Relaxed structures: YB6

In YB6, one Y atom in 8 was replaced by Sr, La or Hf. All runs used one cell of 56 atoms, in which the atoms and the lattice relaxed.

Sr substituting for Y in YB6 (Pm-3m), 1 in 8, relaxed in PBE (VASP):
{"group": "Pm-3m", "cell": {"a": 8.217}, "sites": [["B", "24m", 0.1, 0.2508, 0.2508], ["B", "24m", 0.2507, 0.2507, 0.4008], ["Sr", "1a", 0, 0, 0], ["Y", "1b", 0.5, 0.5, 0.5], ["Y", "3c", 0, 0.5, 0.5], ["Y", "3d", 0, 0, 0.5]]}

La substituting for Y in YB6 (Pm-3m), 1 in 8, relaxed in PBE (VASP):
{"group": "Pm-3m", "cell": {"a": 8.21}, "sites": [["B", "24m", 0.0998, 0.2507, 0.2507], ["B", "24m", 0.2506, 0.2506, 0.4008], ["La", "1a", 0, 0, 0], ["Y", "1b", 0.5, 0.5, 0.5], ["Y", "3c", 0, 0.5, 0.5], ["Y", "3d", 0, 0, 0.5]]}

Hf substituting for Y in YB6 (Pm-3m), 1 in 8, relaxed in PBE (VASP):
56
Lattice="8.1898 0.0022 0.0049 0.0022 8.1898 0.0049 0.0049 0.0049 8.2303" pbc="T T T"
Y 4.113 0.006 0.026
Y 0.003 4.116 0.026
B 1.971 1.974 0.837
B 6.221 1.974 0.838
B 1.971 6.225 0.838
B 6.226 6.229 0.839
B 3.279 2.053 2.003
B 4.914 2.055 2.004
B 2.049 3.282 2.003
B 6.142 3.284 2.002
B 2.052 4.917 2.004
B 6.144 4.919 2.002
B 3.281 6.146 2.002
B 4.916 6.147 2.002
B 2.049 0.823 2.133
B 6.143 0.825 2.135
B 0.82 2.052 2.133
B 7.373 2.054 2.135
B 0.821 6.147 2.135
B 7.374 6.148 2.137
B 2.051 7.376 2.135
B 6.144 7.378 2.137
B 2.121 2.124 3.298
B 6.072 2.128 3.299
B 2.125 6.075 3.299
B 6.071 6.075 3.3
Y 8.182 8.186 4.053
Y 4.097 0.022 4.266
Y 0.019 4.1 4.266
Y 4.099 4.103 4.5
B 2.122 2.126 4.934
B 6.075 2.129 4.935
B 2.126 6.079 4.935
B 6.075 6.078 4.936
B 2.046 0.818 6.093
B 6.15 0.819 6.091
B 0.815 2.05 6.093
B 7.382 2.052 6.094
B 0.816 6.153 6.091
B 7.384 6.154 6.093
B 2.048 7.385 6.094
B 6.151 7.387 6.093
B 3.283 2.051 6.256
B 4.914 2.053 6.258
B 2.048 3.286 6.256
B 6.149 3.287 6.26
B 2.049 4.918 6.258
B 6.15 4.919 6.262
B 3.284 6.152 6.26
B 4.916 6.153 6.262
Hf 8.19 0.006 7.332
B 1.977 1.98 7.426
B 6.221 1.979 7.427
B 1.975 6.224 7.427
B 6.226 6.229 7.428
Y 4.068 4.072 8.182
